Monoclinic Na2In3Br2Cl3 from first principles

This crystal was built from Na2Tl3Br5 (C2/m) by replacing Tl by In, then replacing 60% of the Br by Cl in an ordered pattern.

Our DFT code relaxed the cell in r2SCAN, with our DFT code's soft PAW datasets, plane waves to 500 eV, Gaussian smearing of 0.02 eV. That geometry also served for the hybrid HSE06 (our DFT code). A copy was also relaxed with PBEsol (our DFT code).

Computing times, on virtual CPUs of a shared AMD EPYC server
Method | k-points | One run
r2SCAN (our DFT code) | 6×6×6 | 3.1 min on 1 CPU
PBEsol (our DFT code) | 6×6×6 | 90 s on 1 CPU
mBEEF (VASP) | 6×6×6 | not given
r2SCAN+SOC (our DFT code) | 6×6×6 | 1.8 min on 4 CPUs
HSE06 (our DFT code) | 3×3×3 | 79 s on 1 CPU
r2SCANh+SOC (our DFT code) | 3×3×3 | 4 min on 6 CPUs
One run is the wall time to compute the 10-atom cell from scratch, at fixed geometry with those k-points, plus any analysis of its bands, orbitals and charges, which differs between methods.

The formation energy's elemental references include the Br2 molecule.

Band gap (eV): r2SCAN gives 2.44, HSE06 gives 2.84, PBEsol gives 1.97
Formation energy (eV/atom): r2SCAN gives −1.316, PBEsol gives −1.137
Volume per atom (Å³): r2SCAN gives 29.68, PBEsol gives 28.62
Mean static permittivity: PBEsol gives 20.6
Bulk modulus (GPa): PBEsol gives 19
Long-wavelength refractive index: r2SCAN gives 2.06, PBEsol gives 2.18

In r2SCAN the gap is direct; the valence edge is mainly In s and Cl p; the conduction edge is mainly In p. Local-orbital BLYP in the program SIESTA disagrees on the volume per atom, giving 32.70 Å³.

At 0 K, r2SCAN finds no imaginary vibration at the zone centre, though the machine-learned potential PET-MAD-S 1.6 finds almost no stiffness against one strain.

Monoclinic, Cm (No. 8), with a = 14.309 Å, b = 4.314 Å, c = 11.031 Å, β = 119.3°
Na 2a (0.6083, 0, 0.4157), 2a (0.3893, 0, 0.5982)
Br 2a (0.0013, 0, 0.5046), 2a (0.2018, 0, 0.3201)
Cl 2a (0.7939, 0, 0.6651), 2a (0.5716, 0, 0.8509), 2a (0.4370, 0, 0.1543)
In 2a (0.9939, 0, 0.9970), 2a (0.8034, 0, 0.1970), 2a (0.1995, 0, 0.7971)